Relaxed structures: Ti2Si4C5

In Ti2Si4C5, every Ti atom was replaced by Nb, Hf or Ta. Each began in the structure of Ti2Si4C5, and the atoms and the lattice relaxed within its symmetry.

Hf2Si4C5 (R-3m), held on the lattice of Ti2Si4C5, relaxed in rVV10:
{"group": "R-3m", "cell": {"a": 3.065, "c": 44.711}, "sites": [["C", "3a", 0, 0, 0], ["C", "6c", 0, 0, 0.1235], ["C", "6c", 0, 0, 0.2668], ["Hf", "6c", 0, 0, 0.3623], ["Si", "6c", 0, 0, 0.0825], ["Si", "6c", 0, 0, 0.1937]]}
